Relaxed structures: Al3PSb2

Biaxial strain was applied to Al3PSb2 in the (001) plane. Positive strain is tensile. Indices refer to the conventional cell of the ordered crystal (I-4m2). The atoms and the rest of the lattice relaxed, so that the only stress is the imposed one.

Al3PSb2 (I-4m2), -1.5% biaxial strain in the (001) plane, relaxed in r2SCAN (VASP):
{"group": "I-4m2", "cell": {"a": 4.14, "c": 18.071}, "sites": [["Al", "2a", 0, 0, 0], ["Al", "4e", 0, 0, 0.3211], ["P", "2d", 0, 0.5, 0.75], ["Sb", "4f", 0, 0.5, 0.0893]]}

Al3PSb2 (I-4m2), -1.5% biaxial strain in the (001) plane, relaxed in PBEsol (Quantum ESPRESSO):
{"group": "I-4m2", "cell": {"a": 4.128, "c": 17.991}, "sites": [["Al", "2a", 0, 0, 0], ["Al", "4e", 0, 0, 0.3211], ["P", "2d", 0, 0.5, 0.75], ["Sb", "4f", 0, 0.5, 0.0893]]}

Al3PSb2 (I-4m2), -3% biaxial strain in the (001) plane, relaxed in r2SCAN (VASP):
{"group": "I-4m2", "cell": {"a": 4.077, "c": 18.319}, "sites": [["Al", "2a", 0, 0, 0], ["Al", "4e", 0, 0, 0.3212], ["P", "2d", 0, 0.5, 0.75], ["Sb", "4f", 0, 0.5, 0.0892]]}

Al3PSb2 (I-4m2), -3% biaxial strain in the (001) plane, relaxed in PBEsol (Quantum ESPRESSO):
{"group": "I-4m2", "cell": {"a": 4.065, "c": 18.253}, "sites": [["Al", "2a", 0, 0, 0], ["Al", "4e", 0, 0, 0.3213], ["P", "2d", 0, 0.5, 0.75], ["Sb", "4f", 0, 0.5, 0.0892]]}

Al3PSb2 (I-4m2), -4.5% biaxial strain in the (001) plane, relaxed in r2SCAN (VASP):
{"group": "I-4m2", "cell": {"a": 4.014, "c": 18.562}, "sites": [["Al", "2a", 0, 0, 0], ["Al", "4e", 0, 0, 0.3214], ["P", "2d", 0, 0.5, 0.75], ["Sb", "4f", 0, 0.5, 0.0891]]}

Al3PSb2 (I-4m2), -4.5% biaxial strain in the (001) plane, relaxed in PBEsol (Quantum ESPRESSO):
{"group": "I-4m2", "cell": {"a": 4.002, "c": 18.509}, "sites": [["Al", "2a", 0, 0, 0], ["Al", "4e", 0, 0, 0.3215], ["P", "2d", 0, 0.5, 0.75], ["Sb", "4f", 0, 0.5, 0.0891]]}

Al3PSb2 (I-4m2), -4.5% biaxial strain in the (001) plane, other dimensions held, relaxed in r2SCAN (VASP):
{"group": "I-4m2", "cell": {"a": 4.014, "c": 17.816}, "sites": [["Al", "2a", 0, 0, 0], ["Al", "4e", 0, 0, 0.3207], ["P", "2d", 0, 0.5, 0.75], ["Sb", "4f", 0, 0.5, 0.0894]]}

Al3PSb2 (I-4m2), -4.5% biaxial strain in the (001) plane, other dimensions held, relaxed in PBEsol (Quantum ESPRESSO):
{"group": "I-4m2", "cell": {"a": 4.002, "c": 17.72}, "sites": [["Al", "2a", 0, 0, 0], ["Al", "4e", 0, 0, 0.3207], ["P", "2d", 0, 0.5, 0.75], ["Sb", "4f", 0, 0.5, 0.0894]]}
